Relaxed structures: InBr

One point defect at a time was put into InBr: Br vacancy; In vacancy; Li interstitial. The perfect cell has 24 atoms. Its lattice was held, and the atoms relaxed.

A neutral Br vacancy in InBr (Cmcm), 24-atom cell, relaxed in PBEsol (VASP):
{"group": "Amm2", "cell": {"a": 9.0, "b": 13.399, "c": 12.027}, "sites": [["Br", "2b", 0.5, 0, 0.4943], ["Br", "4c", 0.2463, 0, 0.1763], ["Br", "4d", 0, 0.1718, 0.9835], ["Br", "4e", 0.5, 0.1768, 0.9787], ["Br", "8f", 0.2508, 0.1705, 0.6943], ["In", "2a", 0, 0, 0.6736], ["In", "2b", 0.5, 0, 0.7484], ["In", "4c", 0.2196, 0, 0.922], ["In", "4d", 0, 0.1625, 0.2349], ["In", "4e", 0.5, 0.1608, 0.2268], ["In", "8f", 0.2512, 0.1607, 0.4451]]}

A neutral In vacancy in InBr (Cmcm), 24-atom cell, relaxed in PBEsol (VASP):
{"group": "Amm2", "cell": {"a": 9.0, "b": 13.399, "c": 12.027}, "sites": [["Br", "2a", 0, 0, 0.4785], ["Br", "2b", 0.5, 0, 0.4795], ["Br", "4c", 0.2435, 0, 0.1856], ["Br", "4d", 0, 0.1651, 0.9777], ["Br", "4e", 0.5, 0.1683, 0.9845], ["Br", "8f", 0.2573, 0.1668, 0.6839], ["In", "2b", 0.5, 0, 0.7253], ["In", "4c", 0.2559, 0, 0.9359], ["In", "4d", 0, 0.1733, 0.2261], ["In", "4e", 0.5, 0.1677, 0.2333], ["In", "8f", 0.2422, 0.1621, 0.4412]]}

A neutral Li interstitial in InBr (Cmcm), 24-atom cell, relaxed in PBEsol (VASP):
{"group": "Amm2", "cell": {"a": 9.0, "b": 13.399, "c": 12.027}, "sites": [["Br", "2a", 0, 0, 0.8173], ["Br", "2b", 0.5, 0, 0.8111], ["Br", "4c", 0.2425, 0, 0.5205], ["Br", "4d", 0, 0.164, 0.3197], ["Br", "4e", 0.5, 0.1684, 0.3146], ["Br", "8f", 0.2541, 0.1648, 0.0173], ["In", "2a", 0, 0, 0.0704], ["In", "2b", 0.5, 0, 0.0529], ["In", "4c", 0.2751, 0, 0.2541], ["In", "4d", 0, 0.1888, 0.5802], ["In", "4e", 0.5, 0.1674, 0.5652], ["In", "8f", 0.2516, 0.1638, 0.7673], ["Li", "2a", 0, 0, 0.4195]]}
